Pt4Al3Ge (Pm)

Pt4Al3Ge was modelled from PtGe (Pnma) by replacing 75% of the Ge by Al in an ordered pattern.

How was it computed?
We optimised the atoms and lattice with plane-wave PBEsol, keeping the symmetry. For comparison we relaxed it with the hybrid HSE06 and the machine-learned potential PET-OMAD-S.

Computing times, on virtual CPUs of a shared AMD EPYC server
Method | k-points | One run
PBEsol | 6×9×6 | 74 s on 1 CPU
r2SCAN | 6×9×6 | 71 s on 1 CPU
HSE06 | 5×7×5 | 82 s on 4 CPUs
PET-OMAD-S | n/a | under 1 s on 1 CPU
One run is the wall time to compute the 8-atom cell from scratch, at fixed geometry with those k-points, plus any analysis of its bands, orbitals and charges, which differs between methods.

PBEsol: This metal's shear constants change too much with the k-mesh or smearing to give. HSE06 tends to make a metal's bands too wide and its moments too large, so a GGA is often nearer to measurement. The density of states is a broadened average over interpolated bands, and can be 20% or more from the value at the Fermi level itself.

Where are the atoms?
data_Pt4Al3Ge
_symmetry_space_group_name_H-M 'Pm'
_symmetry_Int_Tables_number 6
_cell_length_a 5.533
_cell_length_b 3.771
_cell_length_c 6.033
_cell_angle_alpha 90
_cell_angle_beta 90.28
_cell_angle_gamma 90
loop_
_atom_site_label
_atom_site_fract_x
_atom_site_fract_y
_atom_site_fract_z
Al1 0.8238 0 0.4064
Al2 0.1787 0.5 0.5914
Ge1 0.6778 0.5 0.9103
Al3 0.3174 0 0.0955
Pt1 0.4888 0 0.6937
Pt2 0.5112 0.5 0.3058
Pt3 0.0125 0.5 0.1951
Pt4 0.9898 0 0.8018

What does the calculation predict?
Formation energy (eV/atom): PBEsol gives −0.832, HSE06 gives −0.996, PET-OMAD-S gives −0.836
Volume per atom (Å³): PBEsol gives 15.73, HSE06 gives 15.80, PET-OMAD-S gives 15.69
Bulk modulus (GPa): PBEsol gives 156, PET-OMAD-S gives 151
Density of states within 0.4 eV of E_F (states/eV per atom): PBEsol gives 0.34, HSE06 gives 0.25

It has no band gap in PBEsol, and the states at the Fermi level are mainly Al p and Pt d. It has none in HSE06 either.

What is known of its stability?
At 0 K, PBEsol finds no imaginary vibration at the zone centre.